Magnetic moments of TbVO4 (I41/amd)

The starting structure is Materials Project mp-19121.

Method
VASP relaxed the atoms and the lattice in PBE+U, with PBE PAW potentials (O, V_pv, Tb_3), a 520 eV cutoff, Gaussian smearing of 0.05 eV, U = 3.25 eV on V d and 5×5×5 k-points along the computed cell's own vectors. r2SCAN was run once at that geometry, with no U, from the same starting spins. The spins are collinear and spin–orbit coupling is left out, so no moment has an orbital part. An atom's moment is the part within a sphere round it, so the atoms' moments needn't add up to the cell's.

Computing times, on virtual CPUs of a shared Intel Xeon server
Method | k-points | Work | Runs | Total CPU time
PBE+U (VASP) | 5×5×5 | 1 cell of 12 atoms, relaxed | 4 | 69 min
r2SCAN (VASP) | 5×5×5 | 1 cell of 12 atoms, fixed geometry | 1 | 12 min
A total includes any relaxation, mostly from another method's geometry, and further runs for band edges, spin states, other properties or references, whose cells and meshes can differ.

The 4f electrons of Tb are frozen in the core, as in Tb³⁺, so no computed moment includes theirs. By Hund's rules the free ion has 9 μB, from spin and orbit together, and a crystal's field can lower that. The PBE+U formation energy is against the pure elements, each relaxed by the same method but with no U on V. It includes the fitted corrections of Wang et al. (2021) that the Materials Project uses: −0.687 eV for each O and −1.700 eV for each V. In a test on known compounds, such values lay typically 0.05 eV per atom from measured enthalpies, and over 0.18 in one case of ten. It doesn't show whether the crystal is stable against other compounds.

Structure
The crystal is tetragonal (I41/amd). Its 12-atom cell in extended XYZ format, in Å:
12
Lattice="-3.6195 3.6195 3.1849 3.6195 -3.6195 3.1849 3.6195 3.6195 -3.1849" pbc="T T T"
O 3.619 -2.286 2.066
O 2.286 0 3.659
O 1.333 3.619 0.474
O 3.619 2.286 2.066
O 1.333 0 1.118
O 0 2.286 2.711
O 3.619 1.333 -0.474
O 5.906 0 1.118
V 0 3.619 1.592
V 0 0 0
Tb 0 0 3.185
Tb 3.619 0 1.592

Spin moments in μB, without the 4f electrons of Tb, in the same order of atoms:
PBE+U: 0.00 0.00 0.00 0.00 0.00 0.00 0.00 0.00 0.00 0.00 0.00 0.00
r2SCAN: 0.00 0.00 0.00 0.00 0.00 0.00 0.00 0.00 0.00 0.00 0.00 0.00

Results
Property | Method and value
Net spin moment of the 12-atom cell, without the 4f electrons of Tb | PBE+U gives 0.00 μB, r2SCAN gives 0.00 μB
Formation energy | PBE+U gives −3.214 eV/atom
Volume | PBE+U gives 13.91 Å³ per atom

In PBE+U the state given has no atom with a moment of 0.1 μB or more, and a gap at the computed k-points. Its spins started with sizes of 3 μB on V. The crystal was first relaxed from a start with parallel spins, and two other patterns of signs were then tried at that geometry. Both ended with much the same moments as the first. An order that wasn't tried may lie lower. The relaxation kept the symmetry of the atoms and their starting spins. Any distortions of under 0.02 Å were then averaged out.

Experiment
The measured lattice constant a is 7.1772 Å (Fuess and Kallel, 1972; the middle of 5 reports), while PBE+U gives 7.239 Å. The measured lattice constant c is 6.3264 Å (quoted by Errandonea et al., 2018; the middle of 5 reports), while PBE+U gives 6.370 Å.